Relaxed structures: V5W4Ru

The outermost plane of V on both faces of a (101) film of V5W4Ru was replaced by Cr, Nb or Ta. The film has 30 atoms in its cell. They relaxed, at the in-plane lattice that an earlier step gave it.

A (101) film of V5W4Ru, about 9 Å thick ({510} on the underlying cubic axes), relaxed in PBEsol:
30
Lattice="15.5086 0 0 0 3.0303 0 0 0 21.331" pbc="T T F"
V 8.692 0 6.682
W 1.523 1.515 6.731
V 12.001 0 7.164
W 4.113 1.515 7.217
V 15.123 0 7.65
Ru 7.169 1.515 7.732
W 10.137 1.515 8.159
V 2.445 0 8.493
W 13.195 1.515 8.757
V 5.375 0 8.888
V 8.306 0 9.441
W 0.622 1.515 9.551
V 11.323 0 9.94
W 3.638 1.515 10.19
V 14.324 0 10.665
Ru 6.57 1.515 10.665
W 9.502 1.515 11.141
V 1.818 0 11.391
W 12.518 1.515 11.78
V 4.834 0 11.89
V 7.765 0 12.443
W 15.453 1.515 12.574
V 10.695 0 12.838
W 3.003 1.515 13.172
Ru 5.971 1.515 13.599
V 13.526 0 13.681
W 9.027 1.515 14.114
V 1.139 0 14.167
V 4.448 0 14.649
W 11.618 1.515 14.6

A (101) film of V5W4Ru, about 9 Å thick ({510} on the underlying cubic axes), with Cr for the outermost V, spin-polarized, relaxed in PBEsol:
30
Lattice="15.5086 0 0 0 3.0303 0 0 0 20.9564" pbc="T T F"
Cr 8.683 0 6.402
W 1.641 1.515 6.57
V 11.898 0 6.962
W 4.208 1.515 7.003
V 15.12 0 7.517
Ru 6.996 1.515 7.575
W 10.127 1.515 7.931
V 2.483 0 8.322
W 13.176 1.515 8.574
V 5.359 0 8.786
V 8.302 0 9.159
W 0.63 1.515 9.358
V 11.334 0 9.751
W 3.64 1.515 10.05
V 14.324 0 10.478
Ru 6.57 1.515 10.478
W 9.501 1.515 10.906
V 1.806 0 11.205
W 12.51 1.515 11.599
V 4.839 0 11.797
V 7.782 0 12.17
W 15.473 1.515 12.383
V 10.657 0 12.634
W 3.013 1.515 13.025
V 13.529 0 13.44
Ru 6.144 1.515 13.381
V 1.242 0 13.995
W 8.933 1.515 13.954
W 11.499 1.515 14.387
Cr 4.457 0 14.555

A (101) film of V5W4Ru, about 9 Å thick ({510} on the underlying cubic axes), with Nb for the outermost V, relaxed in PBEsol:
30
Lattice="15.5086 0 0 0 3.0303 0 0 0 20.9564" pbc="T T F"
Nb 8.705 0 6.306
W 1.535 1.515 6.552
V 12.022 0 6.969
W 4.114 1.515 7.036
V 15.134 0 7.467
Ru 7.092 1.515 7.565
W 10.159 1.515 7.952
V 2.447 0 8.323
W 13.206 1.515 8.566
V 5.361 0 8.74
V 8.312 0 9.213
W 0.624 1.515 9.371
V 11.325 0 9.734
W 3.638 1.515 10.025
V 14.324 0 10.478
Ru 6.57 1.515 10.478
W 9.502 1.515 10.932
V 1.815 0 11.222
W 12.516 1.515 11.585
V 4.828 0 11.744
V 7.78 0 12.216
W 15.443 1.515 12.39
V 10.693 0 12.633
W 2.981 1.515 13.005
Ru 6.049 1.515 13.392
V 13.515 0 13.49
W 9.026 1.515 13.92
V 1.118 0 13.987
W 11.605 1.515 14.404
Nb 4.435 0 14.65

A (101) film of V5W4Ru, about 9 Å thick ({510} on the underlying cubic axes), with Ta for the outermost V, relaxed in PBEsol:
30
Lattice="15.5086 0 0 0 3.0303 0 0 0 20.9564" pbc="T T F"
Ta 8.696 0 6.319
W 1.529 1.515 6.554
V 12.023 0 6.969
W 4.109 1.515 7.038
V 15.132 0 7.466
Ru 7.094 1.515 7.552
W 10.165 1.515 7.954
V 2.445 0 8.324
W 13.209 1.515 8.564
V 5.358 0 8.74
V 8.313 0 9.216
W 0.623 1.515 9.372
V 11.328 0 9.736
W 3.635 1.515 10.026
V 14.324 0 10.478
Ru 6.57 1.515 10.478
W 9.505 1.515 10.931
V 1.812 0 11.221
W 12.518 1.515 11.584
V 4.827 0 11.74
V 7.782 0 12.216
W 15.439 1.515 12.392
V 10.695 0 12.633
W 2.975 1.515 13.002
Ru 6.046 1.515 13.404
V 13.517 0 13.49
W 9.031 1.515 13.918
V 1.117 0 13.987
W 11.612 1.515 14.403
Ta 4.445 0 14.638
